CaZr2Pd2 (I4/mmm)

CaZr2Pd2 was modelled from CaZr2Pt2 (I4/mmm) by replacing Pt by Pd.

The geometry is from r2SCAN (our DFT code, 500 eV cutoff) under symmetry constraints. Values from the hybrid HSE06 (our DFT code) follow a separate relaxation.

Computing times, on virtual CPUs of a shared AMD EPYC server
Method | k-points | One run
r2SCAN (our DFT code) | 8×8×8 | 42 s on 1 CPU
MS1 (VASP) | 8×8×8 | not given
r2SCAN+SOC (our DFT code) | 8×8×8 | 93 s on 1 CPU
HSE06 (our DFT code) | 7×7×7 | 53 s on 4 CPUs
HISS (our DFT code) | 7×7×7 | 60 s on 4 CPUs
One run is the wall time to compute the 5-atom cell from scratch, at fixed geometry with those k-points, plus any analysis of its bands, orbitals and charges, which differs between methods.

The plasma energy is the unscreened one, from the bands' slopes on the Fermi surface, which was sampled on a fine grid of its own, and not on the k-mesh. It is not the plasmon's energy, which is shifted by transitions between bands. Among metals that have been measured, Drude fits to optical data mostly come within 10% of such values for simple and noble metals. They are up to about 40% lower for transition metals and their compounds, and lower still for strongly correlated ones. The mean over directions is a root mean square. The resistivity is only the part that phonons cause in a perfect, ordered crystal, by the Boltzmann equation with harmonic phonons and no thermal expansion. In tests, half of 74 compounds measured 1.1 to 2 times r2SCAN's value, or 1.2 to 2.1 times PBEsol's, in part from their defects. A quarter measured more, carbides often several times as much, and a few about a third less than was computed. The mean over directions is the inverse of the mean conductivity, and is near a polycrystal's value. HSE06 tends to make a metal's bands too wide and its moments too large, so a GGA is often nearer to measurement.

data_CaZr2Pd2
_symmetry_space_group_name_H-M 'I4/mmm'
_symmetry_Int_Tables_number 139
_cell_length_a 4.653
_cell_length_b 4.653
_cell_length_c 10.71
_cell_angle_alpha 90
_cell_angle_beta 90
_cell_angle_gamma 90
loop_
_atom_site_label
_atom_site_fract_x
_atom_site_fract_y
_atom_site_fract_z
Ca1 0 0 0
Zr1 0 0.5 0.25
Pd1 0 0 0.3782

At 0 K, r2SCAN finds no imaginary vibration in a supercell of 135 atoms.

Property | r2SCAN | HSE06
Formation energy (eV/atom) | −0.434 | −0.477
Volume per atom (Å³) | 23.19 | 23.20
Resistivity from phonons at 300 K (mean over directions), in μΩ cm | 25.8 | n/a
Drude plasma energy (mean over directions), in eV | 2.92 | n/a

It has no band gap in r2SCAN. It has none in HSE06 or HISS either.